Relaxed structures: GaSbO4

In GaSbO4, a fraction x of the Ga atoms was replaced by In. Every composition used one cell of 12 atoms with 2 of these sites, and the atoms and the lattice relaxed.

GaSbO4 (P21/c), relaxed in AM05 (VASP):
{"group": "P2_1/c", "cell": {"a": 5.542, "b": 4.649, "c": 5.574, "beta": 113.68}, "sites": [["Ga", "2a", 0, 0, 0], ["O", "4e", 0.1555, 0.1928, 0.3439], ["O", "4e", 0.3455, 0.6975, 0.652], ["Sb", "2d", 0.5, 0, 0.5]]}

GaSbO4 (P21/c), relaxed in r2SCAN+D3(BJ) (our DFT code):
{"group": "P2_1/c", "cell": {"a": 5.498, "b": 4.611, "c": 5.539, "beta": 113.5}, "sites": [["Ga", "2a", 0, 0, 0], ["O", "4e", 0.1559, 0.1937, 0.3459], ["O", "4e", 0.3463, 0.6983, 0.6528], ["Sb", "2d", 0.5, 0, 0.5]]}

GaSbO4 (P21/c), relaxed in HSE06 (our DFT code):
{"group": "P2_1/c", "cell": {"a": 5.513, "b": 4.627, "c": 5.542, "beta": 113.71}, "sites": [["Ga", "2a", 0, 0, 0], ["O", "4e", 0.1569, 0.1913, 0.3461], ["O", "4e", 0.3476, 0.6984, 0.6534], ["Sb", "2d", 0.5, 0, 0.5]]}

GaSbO4 (P21/c), relaxed in HSE12s (our DFT code):
{"group": "P2_1/c", "cell": {"a": 5.476, "b": 4.595, "c": 5.506, "beta": 113.64}, "sites": [["Ga", "2a", 0, 0, 0], ["O", "4e", 0.1571, 0.1916, 0.3469], ["O", "4e", 0.3483, 0.6985, 0.6538], ["Sb", "2d", 0.5, 0, 0.5]]}

GaSbO4 (P21/c), relaxed in LDA (CP2K):
{"group": "P2_1/c", "cell": {"a": 5.519, "b": 4.618, "c": 5.566, "beta": 113.18}, "sites": [["Ga", "2a", 0, 0, 0], ["O", "4e", 0.1544, 0.196, 0.3423], ["O", "4e", 0.3423, 0.696, 0.6508], ["Sb", "2d", 0.5, 0, 0.5]]}

InGaSb2O8 (P-1), relaxed in PBEsol (our DFT code):
{"group": "P-1", "cell": {"a": 4.723, "b": 5.642, "c": 5.665, "alpha": 67.55, "beta": 89.22, "gamma": 89.88}, "sites": [["Ga", "1e", 0.5, 0.5, 0], ["In", "1a", 0, 0, 0], ["O", "2i", 0.2009, 0.6351, 0.1689], ["O", "2i", 0.2045, 0.1664, 0.6375], ["O", "2i", 0.2894, 0.6603, 0.6542], ["O", "2i", 0.3337, 0.1544, 0.1574], ["Sb", "1f", 0.5, 0, 0.5], ["Sb", "1g", 0, 0.5, 0.5]]}

InGaSb2O8 (P-1), relaxed in AM05 (VASP):
{"group": "P-1", "cell": {"a": 4.731, "b": 5.644, "c": 5.676, "alpha": 67.46, "beta": 89.19, "gamma": 89.9}, "sites": [["Ga", "1e", 0.5, 0.5, 0], ["In", "1a", 0, 0, 0], ["O", "2i", 0.2003, 0.6351, 0.1687], ["O", "2i", 0.2041, 0.1662, 0.6372], ["O", "2i", 0.2896, 0.6605, 0.6531], ["O", "2i", 0.3342, 0.1548, 0.1575], ["Sb", "1f", 0.5, 0, 0.5], ["Sb", "1g", 0, 0.5, 0.5]]}

InGaSb2O8 (P-1), relaxed in r2SCAN+D3(BJ) (our DFT code):
{"group": "P-1", "cell": {"a": 4.695, "b": 5.609, "c": 5.632, "alpha": 67.68, "beta": 89.15, "gamma": 89.83}, "sites": [["Ga", "1e", 0.5, 0.5, 0], ["In", "1a", 0, 0, 0], ["O", "2i", 0.2012, 0.6332, 0.1693], ["O", "2i", 0.2053, 0.1675, 0.6363], ["O", "2i", 0.2885, 0.6613, 0.6524], ["O", "2i", 0.3338, 0.1531, 0.1582], ["Sb", "1f", 0.5, 0, 0.5], ["Sb", "1g", 0, 0.5, 0.5]]}

InGaSb2O8 (P-1), relaxed in HSE06 (our DFT code):
{"group": "P-1", "cell": {"a": 4.708, "b": 5.609, "c": 5.646, "alpha": 67.46, "beta": 89.11, "gamma": 89.85}, "sites": [["Ga", "1e", 0.5, 0.5, 0], ["In", "1a", 0, 0, 0], ["O", "2i", 0.1986, 0.6331, 0.1698], ["O", "2i", 0.2047, 0.1673, 0.6357], ["O", "2i", 0.2893, 0.6616, 0.6501], ["O", "2i", 0.335, 0.153, 0.1595], ["Sb", "1f", 0.5, 0, 0.5], ["Sb", "1g", 0, 0.5, 0.5]]}

InGaSb2O8 (P-1), relaxed in HSE12s (our DFT code):
{"group": "P-1", "cell": {"a": 4.677, "b": 5.573, "c": 5.61, "alpha": 67.52, "beta": 89.09, "gamma": 89.83}, "sites": [["Ga", "1e", 0.5, 0.5, 0], ["In", "1a", 0, 0, 0], ["O", "2i", 0.1987, 0.6323, 0.1699], ["O", "2i", 0.2046, 0.1675, 0.635], ["O", "2i", 0.2894, 0.6619, 0.6491], ["O", "2i", 0.3349, 0.1524, 0.1599], ["Sb", "1f", 0.5, 0, 0.5], ["Sb", "1g", 0, 0.5, 0.5]]}

InGaSb2O8 (P-1), relaxed in LDA (CP2K):
{"group": "P-1", "cell": {"a": 4.7, "b": 5.64, "c": 5.651, "alpha": 67.92, "beta": 89.3, "gamma": 89.86}, "sites": [["Ga", "1e", 0.5, 0.5, 0], ["In", "1a", 0, 0, 0], ["O", "2i", 0.2032, 0.1653, 0.6403], ["O", "2i", 0.2042, 0.6376, 0.1685], ["O", "2i", 0.2896, 0.6591, 0.6589], ["O", "2i", 0.3318, 0.1565, 0.1558], ["Sb", "1f", 0.5, 0, 0.5], ["Sb", "1g", 0, 0.5, 0.5]]}

InSbO4 (P21/c), relaxed in r2SCAN (our DFT code):
{"group": "P2_1/c", "cell": {"a": 5.756, "b": 4.801, "c": 5.692, "beta": 111.23}, "sites": [["In", "2a", 0, 0, 0], ["O", "4e", 0.1712, 0.1716, 0.3685], ["O", "4e", 0.3631, 0.7142, 0.6738], ["Sb", "2d", 0.5, 0, 0.5]]}

InSbO4 (P21/c), relaxed in PBEsol (our DFT code):
{"group": "P2_1/c", "cell": {"a": 5.768, "b": 4.813, "c": 5.71, "beta": 111.3}, "sites": [["In", "2a", 0, 0, 0], ["O", "4e", 0.17, 0.1719, 0.3671], ["O", "4e", 0.3611, 0.714, 0.6731], ["Sb", "2d", 0.5, 0, 0.5]]}

InSbO4 (P21/c), relaxed in r2SCAN+D3(BJ) (our DFT code):
{"group": "P2_1/c", "cell": {"a": 5.738, "b": 4.787, "c": 5.677, "beta": 111.12}, "sites": [["In", "2a", 0, 0, 0], ["O", "4e", 0.171, 0.1717, 0.3687], ["O", "4e", 0.3629, 0.7146, 0.674], ["Sb", "2d", 0.5, 0, 0.5]]}

InSbO4 (P21/c), relaxed in HSE06 (our DFT code):
{"group": "P2_1/c", "cell": {"a": 5.75, "b": 4.796, "c": 5.679, "beta": 111.42}, "sites": [["In", "2a", 0, 0, 0], ["O", "4e", 0.1717, 0.1707, 0.3685], ["O", "4e", 0.3642, 0.7132, 0.6733], ["Sb", "2d", 0.5, 0, 0.5]]}

InSbO4 (P21/c), relaxed in HSE12s (our DFT code):
{"group": "P2_1/c", "cell": {"a": 5.717, "b": 4.764, "c": 5.643, "beta": 111.37}, "sites": [["In", "2a", 0, 0, 0], ["O", "4e", 0.1723, 0.1712, 0.3689], ["O", "4e", 0.365, 0.7134, 0.6737], ["Sb", "2d", 0.5, 0, 0.5]]}
